Relaxed structures: Cd3S2Te

In Cd3S2Te, one Te atom in 4 was replaced by Sb, I or Bi. All runs used one cell of 24 atoms, in which the atoms and the lattice relaxed.

Cd3S2Te (Fdd2), relaxed in r2SCAN:
{"group": "Fdd2", "cell": {"a": 8.629, "b": 25.887, "c": 12.169}, "sites": [["Cd", "16b", 0.0006, 0.259, 0.5005], ["Cd", "16b", 0.0175, 0.0816, 0.9841], ["Cd", "16b", 0.0185, 0.4218, 0.9902], ["S", "8a", 0, 0, 0.3649], ["S", "8a", 0, 0, 0.8652], ["S", "16b", 0.0013, 0.3357, 0.3673], ["Te", "16b", 0.001, 0.1702, 0.3675]]}

Cd3S2Te (Fdd2), relaxed in PBEsol:
{"group": "Fdd2", "cell": {"a": 8.548, "b": 25.646, "c": 12.046}, "sites": [["Cd", "16b", 0.0006, 0.2588, 0.5004], ["Cd", "16b", 0.0174, 0.0816, 0.9841], ["Cd", "16b", 0.0187, 0.4219, 0.9903], ["S", "8a", 0, 0, 0.3647], ["S", "8a", 0, 0, 0.8652], ["S", "16b", 0.0015, 0.3356, 0.3674], ["Te", "16b", 0.0011, 0.17, 0.3675]]}

Sb substituting for Te in Cd3S2Te (Fdd2), 1 in 4, relaxed in r2SCAN:
24
Lattice="-4.3423 0.0057 -6.0628 4.2917 0.0208 -6.0266 -4.3397 -13.0133 0.0105" pbc="T T T"
S -0.031 0.003 -10.47
Cd -2.201 -0.217 -9.09
Cd -2.215 -12.78 -9.042
Cd -2.358 -8.614 -8.852
Cd -2.062 -4.372 -8.876
Te -6.535 -10.919 -7.474
S -2.187 -10.776 -7.451
S -2.164 -2.201 -7.478
Te 2.137 -2.116 -7.482
S -2.176 -6.49 -7.423
Cd -4.369 -6.256 -6.101
Cd -4.211 -10.929 -5.923
Cd -0.057 -6.699 -5.915
Cd -4.178 -2.118 -5.903
Cd -0.2 -10.891 -5.821
Cd -0.202 -2.041 -5.843
Te -4.359 -8.542 -4.454
S -4.365 -4.265 -4.488
S -4.345 -12.964 -4.414
S -0.021 -8.761 -4.396
Sb 0.017 -4.372 -4.421
Cd -2.362 -4.513 -2.977
Cd -2.048 -8.529 -2.876
S -2.207 -6.472 -1.384

Sb substituting for Te in Cd3S2Te (Fdd2), 1 in 4, relaxed in PBEsol:
24
Lattice="-4.3015 0.0067 -5.9963 4.2535 0.0171 -5.962 -4.2931 -12.8932 0.0084" pbc="T T T"
S -0.031 -0.001 -10.354
Cd -2.181 -0.213 -8.99
Cd -2.191 -12.673 -8.938
Cd -2.33 -8.538 -8.755
Cd -2.036 -4.335 -8.781
Te -6.47 -10.814 -7.397
S -2.161 -10.68 -7.371
S -2.146 -2.184 -7.4
Te 2.115 -2.107 -7.398
S -2.146 -6.433 -7.343
Cd -4.32 -6.2 -6.036
Cd -4.167 -10.829 -5.859
Cd -0.046 -6.64 -5.852
Cd -0.191 -10.795 -5.759
Cd -4.141 -2.099 -5.839
Cd -0.204 -2.013 -5.785
S -4.303 -12.844 -4.363
S -0.012 -8.682 -4.353
Te -4.314 -8.464 -4.405
Sb 0.022 -4.329 -4.379
S -4.323 -4.226 -4.442
Cd -2.334 -4.472 -2.95
Cd -2.02 -8.444 -2.849
S -2.181 -6.411 -1.369

I substituting for Te in Cd3S2Te (Fdd2), 1 in 4, relaxed in r2SCAN:
24
Lattice="-4.3572 -0.0005 -6.1231 4.3395 -0.0027 -6.1105 -4.3449 -13.0571 -0.0097" pbc="T T T"
S -4.362 -13.046 -10.584
Cd -2.199 -12.811 -9.192
Cd -2.191 -0.191 -9.195
Cd -2.344 -8.709 -8.968
Cd -1.869 -4.393 -8.868
S -2.222 -2.216 -7.568
Te 2.213 -2.101 -7.56
Te -6.54 -10.968 -7.541
S -2.171 -10.85 -7.537
S -2.191 -6.541 -7.545
Cd -0.007 -6.959 -6.261
Cd -0.175 -1.825 -6.152
Cd -4.353 -6.347 -6.122
Cd -4.193 -11.001 -5.994
Cd -0.167 -10.923 -5.91
Cd -4.188 -2.103 -5.881
S -4.357 -13.051 -4.458
S 0.01 -8.759 -4.478
Te -4.365 -8.63 -4.48
I 0.007 -4.427 -4.527
S -4.368 -4.308 -4.538
Cd -2.019 -8.601 -2.943
Cd -2.492 -4.49 -2.856
S -2.158 -6.532 -1.421

I substituting for Te in Cd3S2Te (Fdd2), 1 in 4, relaxed in PBEsol:
24
Lattice="-4.3151 0.0001 -6.0581 4.2971 -0.0018 -6.0454 -4.3033 -12.9269 -0.0082" pbc="T T T"
S -4.321 -12.911 -10.473
Cd -2.18 -12.687 -9.092
Cd -2.168 -0.186 -9.095
Cd -2.321 -8.619 -8.873
Cd -1.861 -4.348 -8.782
Te -6.477 -10.855 -7.459
S -2.15 -10.74 -7.459
S -2.172 -6.473 -7.463
S -2.202 -2.194 -7.489
Te 2.196 -2.08 -7.481
Cd -0.009 -6.866 -6.181
Cd -4.311 -6.29 -6.052
Cd -0.171 -1.822 -6.081
Cd -4.152 -10.902 -5.932
Cd -0.167 -10.807 -5.848
Cd -4.148 -2.081 -5.819
I 0.008 -4.376 -4.476
S -4.327 -4.265 -4.493
S -4.315 -12.926 -4.406
S 0.009 -8.666 -4.429
Te -4.324 -8.553 -4.433
Cd -2.002 -8.512 -2.91
Cd -2.461 -4.447 -2.834
S -2.137 -6.466 -1.401

Bi substituting for Te in Cd3S2Te (Fdd2), 1 in 4, spin-polarized, relaxed in r2SCAN:
24
Lattice="-4.3916 0.0087 -6.094 4.2717 0.1058 -6.0094 -4.4793 -13.0854 0.0808" pbc="T T T"
S -0.058 0.093 -10.483
Cd -2.245 -0.157 -9.126
Cd -2.518 -8.617 -8.818
Cd -2.175 -4.324 -8.817
Te 2.231 -2.052 -7.568
S -2.171 -2.115 -7.489
Te -6.69 -10.948 -7.41
S -2.307 -10.779 -7.419
S -2.354 -6.486 -7.393
Cd -4.544 -6.27 -6.059
Cd -0.128 -1.938 -5.979
Cd -4.334 -10.932 -5.898
Cd -0.323 -6.756 -5.853
Cd -4.183 -2.125 -5.911
Cd -0.347 -10.885 -5.743
S -4.46 -4.265 -4.479
S -4.434 -12.969 -4.398
Te -4.484 -8.556 -4.408
Bi -0.061 -4.272 -4.382
S -0.173 -8.759 -4.286
Cd -6.613 -12.878 -3.033
Cd -2.531 -4.643 -2.912
Cd -2.212 -8.562 -2.77
S -2.383 -6.529 -1.238

Bi substituting for Te in Cd3S2Te (Fdd2), 1 in 4, spin-polarized, relaxed in PBEsol (doubtful):
24
Lattice="-4.3035 0.0016 -6.0585 4.2227 0.0314 -6.0007 -4.308 -12.9299 0.0067" pbc="T T T"
S -0.056 0.003 -10.445
Cd -2.205 -0.198 -9.08
Cd -2.235 -12.697 -9.022
Cd -2.375 -8.577 -8.838
Cd -2.038 -4.346 -8.773
Te -6.488 -10.847 -7.468
S -2.159 -2.153 -7.467
Te 2.119 -2.107 -7.485
S -2.191 -10.712 -7.441
S -2.185 -6.483 -7.405
Cd -4.345 -6.23 -6.087
Cd -4.193 -10.828 -5.92
Cd -0.107 -6.69 -5.894
Cd -4.142 -2.11 -5.886
Cd -0.206 -1.919 -5.889
Cd -0.235 -10.828 -5.805
S -4.342 -4.248 -4.487
S -4.318 -12.834 -4.41
S -0.047 -8.726 -4.383
Te -4.327 -8.48 -4.442
Bi 0.027 -4.29 -4.431
Cd -2.044 -8.479 -2.868
Cd -2.405 -4.521 -2.934
S -2.196 -6.452 -1.371
